Relaxed structures: In2GaAs3

In In2GaAs3, every In atom was replaced by Al or Sb. Each began in the structure of In2GaAs3, and the atoms and the lattice relaxed within its symmetry.

In2GaAs3 (I-4m2), relaxed in PBE+D3(BJ) (GPAW):
{"group": "I-4m2", "cell": {"a": 4.213, "c": 17.976}, "sites": [["As", "2c", 0, 0.5, 0.25], ["As", "4f", 0, 0.5, 0.5755], ["Ga", "2a", 0, 0, 0], ["In", "4e", 0, 0, 0.337]]}

Al2GaAs3 (I-4m2), relaxed in PBE+D3(BJ) (GPAW):
{"group": "I-4m2", "cell": {"a": 4.02, "c": 17.032}, "sites": [["Al", "4e", 0, 0, 0.3331], ["As", "2c", 0, 0.5, 0.25], ["As", "4f", 0, 0.5, 0.5842], ["Ga", "2a", 0, 0, 0]]}

Sb2GaAs3 (I-4m2), unstable to distortion according to a learned potential, relaxed in PBEsol (VASP):
{"group": "I-4m2", "cell": {"a": 3.984, "c": 21.094}, "sites": [["As", "2c", 0, 0.5, 0.25], ["As", "4f", 0, 0.5, 0.5677], ["Ga", "2a", 0, 0, 0], ["Sb", "4e", 0, 0, 0.3437]]}

Sb2GaAs3 (I-4m2), unstable to distortion according to a learned potential, relaxed in PBE (CP2K):
{"group": "I-4m2", "cell": {"a": 4.101, "c": 21.195}, "sites": [["As", "2c", 0, 0.5, 0.25], ["As", "4f", 0, 0.5, 0.5678], ["Ga", "2a", 0, 0, 0], ["Sb", "4e", 0, 0, 0.3438]]}

Sb2GaAs3 (I-4m2), held on the lattice of In2GaAs3, relaxed in PBEsol (VASP):
{"group": "I-4m2", "cell": {"a": 4.204, "c": 17.883}, "sites": [["As", "2c", 0, 0.5, 0.25], ["As", "4f", 0, 0.5, 0.5641], ["Ga", "2a", 0, 0, 0], ["Sb", "4e", 0, 0, 0.3462]]}

Sb2GaAs3 (I-4m2), held on the lattice of In2GaAs3, relaxed in PBE (CP2K):
{"group": "I-4m2", "cell": {"a": 4.278, "c": 18.195}, "sites": [["As", "2c", 0, 0.5, 0.25], ["As", "4f", 0, 0.5, 0.5649], ["Ga", "2a", 0, 0, 0], ["Sb", "4e", 0, 0, 0.3458]]}
